Relaxed structures: BaAuAgGe2

Films of BaAuAgGe2 with (100) faces were cut to different thicknesses. Each has the bulk's composition, and bare surfaces. The in-plane lattice was held at the bulk's, and all atoms relaxed.

BaAuAgGe2 (I-4m2), relaxed in r2SCAN+SOC:
{"group": "I-4m2", "cell": {"a": 4.62, "c": 10.655}, "sites": [["Ag", "2c", 0, 0.5, 0.25], ["Au", "2d", 0, 0.5, 0.75], ["Ba", "2a", 0, 0, 0], ["Ge", "4e", 0, 0, 0.3788]]}

The (100) surface of BaAuAgGe2 (I-4m2), 4.6 Å film, relaxed in r2SCAN:
10
Lattice="4.6282 0 0 0 10.6584 0 0 0 15.2838" pbc="T T F"
Ge 2.314 1.079 6.222
Ag 0 2.339 6.298
Ba 2.314 5.716 6.382
Ge 2.314 9.306 6.804
Au 0 8.206 7.16
Au 2.314 2.876 8.124
Ge 0 3.977 8.48
Ba 0 0.387 8.902
Ag 2.314 7.668 8.986
Ge 0 6.408 9.062

The (100) surface of BaAuAgGe2 (I-4m2), 4.6 Å film, relaxed in PBEsol:
10
Lattice="4.5667 0 0 0 10.5817 0 0 0 15.2838" pbc="T T F"
Ge 2.283 1.124 6.235
Ag 0 2.377 6.375
Ba 2.283 5.607 6.415
Ge 2.283 9.231 6.727
Au 0 8.115 7.085
Au 2.283 2.825 8.199
Ge 0 3.94 8.557
Ba 0 0.316 8.869
Ag 2.283 7.668 8.909
Ge 0 6.415 9.048

The (100) surface of BaAuAgGe2 (I-4m2), 4.6 Å film, relaxed in r2SCAN+SOC:
10
Lattice="4.6199 0 0 0 10.6561 0 0 0 15.2838" pbc="T T F"
Ge 2.31 1.068 6.205
Ag 0 2.326 6.279
Ba 2.31 5.74 6.369
Ge 2.31 9.299 6.837
Au 0 8.206 7.212
Au 2.31 2.878 8.072
Ge 0 3.971 8.447
Ba 0 0.412 8.914
Ag 2.31 7.654 9.005
Ge 0 6.396 9.079

The (100) surface of BaAuAgGe2 (I-4m2), 6.9 Å film, relaxed in r2SCAN:
15
Lattice="4.6282 0 0 0 10.6584 0 0 0 17.5677" pbc="T T F"
Ge 2.314 9.384 6.3
Ge 2.314 1.216 6.387
Ba 2.314 5.395 6.5
Ag 0 2.443 6.579
Au 0 8.211 6.691
Ba 0 0.028 8.784
Au 2.314 2.688 8.784
Ge 0 4.028 8.784
Ge 0 6.581 8.784
Ag 2.314 7.987 8.784
Au 0 8.211 10.877
Ag 0 2.443 10.988
Ba 2.314 5.395 11.067
Ge 2.314 1.216 11.18
Ge 2.314 9.384 11.268

The (100) surface of BaAuAgGe2 (I-4m2), 6.9 Å film, relaxed in PBEsol:
15
Lattice="4.5667 0 0 0 10.5817 0 0 0 17.5677" pbc="T T F"
Ge 2.283 9.287 6.327
Ge 2.283 1.238 6.436
Ba 2.283 5.356 6.516
Ag 0 2.459 6.62
Au 0 8.128 6.702
Ba 0 0.013 8.784
Au 2.283 2.642 8.784
Ge 0 3.996 8.784
Ge 0 6.552 8.784
Ag 2.283 7.933 8.784
Ag 0 2.459 10.948
Au 0 8.128 10.866
Ge 2.283 1.238 11.132
Ba 2.283 5.356 11.052
Ge 2.283 9.287 11.24

The (100) surface of BaAuAgGe2 (I-4m2), 6.9 Å film, relaxed in r2SCAN+SOC:
15
Lattice="4.6199 0 0 0 10.6561 0 0 0 17.5677" pbc="T T F"
Ge 2.31 9.367 6.309
Ge 2.31 1.219 6.402
Ba 2.31 5.402 6.492
Ag 0 2.45 6.585
Au 0 8.203 6.702
Ba 0 0.028 8.784
Au 2.31 2.688 8.784
Ge 0 4.023 8.784
Ge 0 6.587 8.784
Ag 2.31 7.984 8.784
Au 0 8.203 10.866
Ag 0 2.45 10.983
Ba 2.31 5.402 11.076
Ge 2.31 1.219 11.165
Ge 2.31 9.367 11.259

The (100) surface of BaAuAgGe2 (I-4m2), 9.1 Å film, relaxed in r2SCAN:
20
Lattice="4.6282 0 0 0 10.6584 0 0 0 19.8515" pbc="T T F"
Ge 2.314 9.305 6.305
Ge 2.314 1.132 6.353
Ba 2.314 5.527 6.453
Ag 0 2.363 6.574
Au 0 8.213 6.691
Au 2.314 2.684 8.589
Ge 0 4.09 8.63
Ge 0 6.647 8.819
Ag 2.314 8.022 8.852
Ba 0 10.638 8.862
Ge 2.314 1.318 11.033
Ag 0 2.693 11
Ba 2.314 5.308 10.989
Ge 2.314 9.419 11.222
Au 0 8.013 11.263
Au 2.314 2.884 13.161
Ag 2.314 7.692 13.278
Ba 0 0.198 13.399
Ge 0 3.976 13.546
Ge 0 6.461 13.498

The (100) surface of BaAuAgGe2 (I-4m2), 9.1 Å film, relaxed in PBEsol:
20
Lattice="4.5667 0 0 0 10.5817 0 0 0 19.8515" pbc="T T F"
Ge 2.283 1.175 6.397
Ge 2.283 9.232 6.352
Ba 2.283 5.446 6.488
Ag 0 2.399 6.612
Au 0 8.12 6.73
Au 2.283 2.664 8.647
Ge 0 4.033 8.691
Ag 2.283 7.957 8.824
Ba 0 10.571 8.841
Ge 0 6.602 8.854
Ge 2.283 1.311 10.998
Ag 0 2.667 11.028
Ba 2.283 5.28 11.01
Au 0 7.955 11.204
Ge 2.283 9.324 11.16
Au 2.283 2.829 13.122
Ag 2.283 7.69 13.239
Ba 0 0.156 13.363
Ge 0 3.942 13.5
Ge 0 6.466 13.454

The (100) surface of BaAuAgGe2 (I-4m2), 9.1 Å film, relaxed in r2SCAN+SOC:
20
Lattice="4.6199 0 0 0 10.6561 0 0 0 19.8515" pbc="T T F"
Ge 2.31 9.288 6.314
Ge 2.31 1.132 6.356
Ba 2.31 5.533 6.449
Ag 0 2.363 6.578
Au 0 8.203 6.71
Au 2.31 2.693 8.568
Ge 0 4.083 8.639
Ge 0 6.656 8.835
Ag 2.31 8.021 8.849
Ba 0 10.639 8.862
Ge 2.31 1.328 11.017
Ag 0 2.693 11.002
Ba 2.31 5.311 10.99
Ge 2.31 9.411 11.213
Au 0 8.021 11.283
Au 2.31 2.875 13.141
Ag 2.31 7.691 13.274
Ba 0 0.204 13.402
Ge 0 3.96 13.537
Ge 0 6.46 13.495
